Relaxed structures: BaRh2Zn3

In BaRh2Zn3, every Zn atom was replaced by Mg, Cu or Ga. Each began in the structure of BaRh2Zn3, and the atoms and the lattice relaxed within its symmetry.

BaRh2Zn3 (P6/mmm), relaxed in PBEsol:
{"group": "P6/mmm", "cell": {"a": 5.727, "c": 3.871}, "sites": [["Ba", "1a", 0, 0, 0], ["Rh", "2c", "1/3", "2/3", 0], ["Zn", "3g", 0, 0.5, 0.5]]}

BaRh2Zn3 (P6/mmm), relaxed in r2SCAN+SOC:
{"group": "P6/mmm", "cell": {"a": 5.832, "c": 3.842}, "sites": [["Ba", "1a", 0, 0, 0], ["Rh", "2c", "1/3", "2/3", 0], ["Zn", "3g", 0, 0.5, 0.5]]}

BaRh2Zn3 (P6/mmm), relaxed in HSE06:
{"group": "P6/mmm", "cell": {"a": 5.906, "c": 3.813}, "sites": [["Ba", "1a", 0, 0, 0], ["Rh", "2c", "1/3", "2/3", 0], ["Zn", "3g", 0, 0.5, 0.5]]}

BaRh2Mg3 (P6/mmm), unstable to distortion according to a learned potential, relaxed in PBEsol:
{"group": "P6/mmm", "cell": {"a": 6.162, "c": 3.929}, "sites": [["Ba", "1a", 0, 0, 0], ["Mg", "3g", 0, 0.5, 0.5], ["Rh", "2c", "1/3", "2/3", 0]]}

BaRh2Mg3 (P6/mmm), unstable to distortion according to a learned potential, relaxed in r2SCAN+SOC:
{"group": "P6/mmm", "cell": {"a": 6.282, "c": 3.874}, "sites": [["Ba", "1a", 0, 0, 0], ["Mg", "3g", 0, 0.5, 0.5], ["Rh", "2c", "1/3", "2/3", 0]]}

BaRh2Mg3 (P6/mmm), unstable to distortion according to a learned potential, relaxed in HSE06:
{"group": "P6/mmm", "cell": {"a": 6.258, "c": 3.89}, "sites": [["Ba", "1a", 0, 0, 0], ["Mg", "3g", 0, 0.5, 0.5], ["Rh", "2c", "1/3", "2/3", 0]]}

BaRh2Cu3 (P6/mmm), unstable to distortion according to a learned potential, relaxed in PBEsol:
{"group": "P6/mmm", "cell": {"a": 5.11, "c": 4.284}, "sites": [["Ba", "1a", 0, 0, 0], ["Cu", "3g", 0, 0.5, 0.5], ["Rh", "2c", "1/3", "2/3", 0]]}

BaRh2Cu3 (P6/mmm), unstable to distortion according to a learned potential, relaxed in r2SCAN+SOC:
{"group": "P6/mmm", "cell": {"a": 5.199, "c": 4.276}, "sites": [["Ba", "1a", 0, 0, 0], ["Cu", "3g", 0, 0.5, 0.5], ["Rh", "2c", "1/3", "2/3", 0]]}

BaRh2Cu3 (P6/mmm), unstable to distortion according to a learned potential, relaxed in HSE06:
{"group": "P6/mmm", "cell": {"a": 5.157, "c": 4.369}, "sites": [["Ba", "1a", 0, 0, 0], ["Cu", "3g", 0, 0.5, 0.5], ["Rh", "2c", "1/3", "2/3", 0]]}

BaRh2Ga3 (P6/mmm), unstable to distortion according to a learned potential, relaxed in PBEsol:
{"group": "P6/mmm", "cell": {"a": 5.859, "c": 3.813}, "sites": [["Ba", "1a", 0, 0, 0], ["Ga", "3g", 0, 0.5, 0.5], ["Rh", "2c", "1/3", "2/3", 0]]}

BaRh2Ga3 (P6/mmm), unstable to distortion according to a learned potential, relaxed in r2SCAN+SOC:
{"group": "P6/mmm", "cell": {"a": 5.946, "c": 3.801}, "sites": [["Ba", "1a", 0, 0, 0], ["Ga", "3g", 0, 0.5, 0.5], ["Rh", "2c", "1/3", "2/3", 0]]}

BaRh2Ga3 (P6/mmm), unstable to distortion according to a learned potential, relaxed in HSE06:
{"group": "P6/mmm", "cell": {"a": 5.894, "c": 3.855}, "sites": [["Ba", "1a", 0, 0, 0], ["Ga", "3g", 0, 0.5, 0.5], ["Rh", "2c", "1/3", "2/3", 0]]}

BaRh2Cu3 (P6/mmm), held on the lattice of BaRh2Zn3, relaxed in r2SCAN:
{"group": "P6/mmm", "cell": {"a": 5.833, "c": 3.839}, "sites": [["Ba", "1a", 0, 0, 0], ["Cu", "3g", 0, 0.5, 0.5], ["Rh", "2c", "1/3", "2/3", 0]]}

BaRh2Cu3 (P6/mmm), held on the lattice of BaRh2Zn3, relaxed in PBEsol:
{"group": "P6/mmm", "cell": {"a": 5.727, "c": 3.871}, "sites": [["Ba", "1a", 0, 0, 0], ["Cu", "3g", 0, 0.5, 0.5], ["Rh", "2c", "1/3", "2/3", 0]]}

BaRh2Cu3 (P6/mmm), held on the lattice of BaRh2Zn3, relaxed in r2SCAN+SOC:
{"group": "P6/mmm", "cell": {"a": 5.832, "c": 3.841}, "sites": [["Ba", "1a", 0, 0, 0], ["Cu", "3g", 0, 0.5, 0.5], ["Rh", "2c", "1/3", "2/3", 0]]}

BaRh2Cu3 (P6/mmm), held on the lattice of BaRh2Zn3, relaxed in HSE06:
{"group": "P6/mmm", "cell": {"a": 5.906, "c": 3.812}, "sites": [["Ba", "1a", 0, 0, 0], ["Cu", "3g", 0, 0.5, 0.5], ["Rh", "2c", "1/3", "2/3", 0]]}
